Monoclinic Pb5MgSe6 from first principles

This crystal was modelled from Pb5HgSe6 (C2/m) by replacing Hg by Mg.

How was it computed?
HSE06: hybrid DFT (VASP), gave the structure
r2SCAN: meta-GGA DFT (VASP), relaxed for itself
PET-OMat-S: machine-learned potential, relaxed for itself
PBEsol: plane-wave DFT (VASP), relaxed for itself

Computing times, on virtual CPUs of a shared Intel Xeon server
Method | k-points | One run
HSE06 (VASP) | 2×2×2 | 4.5 min on 8 CPUs
PBEsol (VASP) | 5×5×4 | 3.7 min on 2 CPUs
r2SCAN (VASP) | 5×5×4 | 3.2 min on 12 CPUs
PET-OMat-S | n/a | under 1 s on 1 CPU
One run is the wall time to compute the 12-atom cell from scratch, at fixed geometry with those k-points, plus any analysis of its bands, orbitals and charges, which differs between methods. Semilocal runs correct the energies, forces and stresses of HSE06 (VASP) for a coarse k-mesh, and a single run's time leaves them out.

Spin-orbit coupling is left out of the properties listed below, though the crystal holds Pb. The HSE06 k-mesh is coarse, which can put its gap about 0.05 eV off.

What does the calculation predict?
Property | Method and value
Band gap (eV) | HSE06 gives 1.32, r2SCAN gives 1.15, PBEsol gives 0.69
Formation energy (eV/atom) | HSE06 gives −0.720, r2SCAN gives −0.785, PET-OMat-S gives −0.653, PBEsol gives −0.638
Volume per atom (Å³) | HSE06 gives 27.95, r2SCAN gives 28.08, PET-OMat-S gives 28.59, PBEsol gives 27.14
Bulk modulus (GPa) | PET-OMat-S gives 46

In HSE06 the gap is indirect; the valence edge is mainly Se p and Pb s; the conduction edge is mainly Pb p and Se s. The tight-binding model GFN1-xTB disagrees on the bulk modulus, giving 84 GPa.

What is known of its stability?
At 0 K, PET-OMat-S finds no imaginary vibration at the zone centre.

Where are the atoms?
Monoclinic, C2/m (No. 12), with a = 7.451 Å, b = 12.836 Å, c = 7.439 Å, β = 109.5°
Se 4i (0.732, 0, 0.255), 8j (0.269, 0.1540, 0.268)
Mg 2d (0, 1/2, 1/2)
Pb 2a (0, 0, 0), 4g (0, 0.3357, 0), 4h (0, 0.1695, 1/2)

Mg has 6 Se at 2.80 to 2.90 Å; Pb has 6 Se at 2.97 to 3.28 Å.